Relaxed structures: NiAl3

One point defect at a time was put into NiAl3: Al vacancy (next to 10 Al and 2 Ni); Ni-on-Al antisite (next to 10 Al and 2 Ni). The perfect cell has 32 atoms. Its lattice was held, and the atoms relaxed.

A neutral Al vacancy (next to 10 Al and 2 Ni) in NiAl3 (Pmmm), 32-atom cell, relaxed in r2SCAN (VASP):
{"group": "Fmmm", "cell": {"a": 10.893, "b": 11.132, "c": 14.508}, "sites": [["Al", "4b", 0, 0, 0.5], ["Al", "8c", 0, 0.25, 0.25], ["Al", "8h", 0, 0.2448, 0.5], ["Al", "8i", 0, 0, 0.2456], ["Al", "32p", 0.1301, 0.1214, 0.117], ["Al", "32p", 0.1338, 0.1252, 0.3724], ["Ni", "8d", 0.25, 0, 0.25], ["Ni", "8e", 0.25, 0.25, 0], ["Ni", "8f", 0.25, 0.25, 0.25], ["Ni", "8g", 0.2374, 0, 0.5]]}

A neutral Al vacancy (next to 10 Al and 2 Ni) in NiAl3 (Pmmm), 32-atom cell, relaxed in PBEsol (VASP):
{"group": "Fmmm", "cell": {"a": 11.05, "b": 11.126, "c": 14.425}, "sites": [["Al", "4b", 0, 0, 0.5], ["Al", "8d", 0.25, 0, 0.25], ["Al", "8g", 0.2446, 0, 0.5], ["Al", "8i", 0, 0, 0.2463], ["Al", "32p", 0.1213, 0.1308, 0.1167], ["Al", "32p", 0.1253, 0.136, 0.3723], ["Ni", "8c", 0, 0.25, 0.25], ["Ni", "8e", 0.25, 0.25, 0], ["Ni", "8f", 0.25, 0.25, 0.25], ["Ni", "8h", 0, 0.2381, 0.5]]}

A neutral Ni-on-Al antisite (next to 10 Al and 2 Ni) in NiAl3 (Pmmm), 32-atom cell, relaxed in r2SCAN (VASP):
{"group": "Fmmm", "cell": {"a": 10.893, "b": 11.132, "c": 14.508}, "sites": [["Al", "4b", 0, 0, 0.5], ["Al", "8c", 0, 0.25, 0.25], ["Al", "8h", 0, 0.2484, 0], ["Al", "8i", 0, 0, 0.2517], ["Al", "32p", 0.129, 0.1202, 0.1195], ["Al", "32p", 0.1349, 0.1272, 0.3751], ["Ni", "4a", 0, 0, 0], ["Ni", "8d", 0.25, 0, 0.25], ["Ni", "8e", 0.25, 0.25, 0], ["Ni", "8f", 0.25, 0.25, 0.25], ["Ni", "8g", 0.2424, 0, 0.5]]}

A neutral Ni-on-Al antisite (next to 10 Al and 2 Ni) in NiAl3 (Pmmm), 32-atom cell, relaxed in PBEsol (VASP):
{"group": "Fmmm", "cell": {"a": 11.05, "b": 11.126, "c": 14.425}, "sites": [["Al", "4b", 0, 0, 0.5], ["Al", "8d", 0.25, 0, 0.25], ["Al", "8g", 0.2493, 0, 0], ["Al", "8i", 0, 0, 0.2535], ["Al", "32p", 0.1206, 0.1293, 0.1197], ["Al", "32p", 0.1269, 0.1379, 0.3753], ["Ni", "4a", 0, 0, 0], ["Ni", "8c", 0, 0.25, 0.25], ["Ni", "8e", 0.25, 0.25, 0], ["Ni", "8f", 0.25, 0.25, 0.25], ["Ni", "8h", 0, 0.2455, 0.5]]}
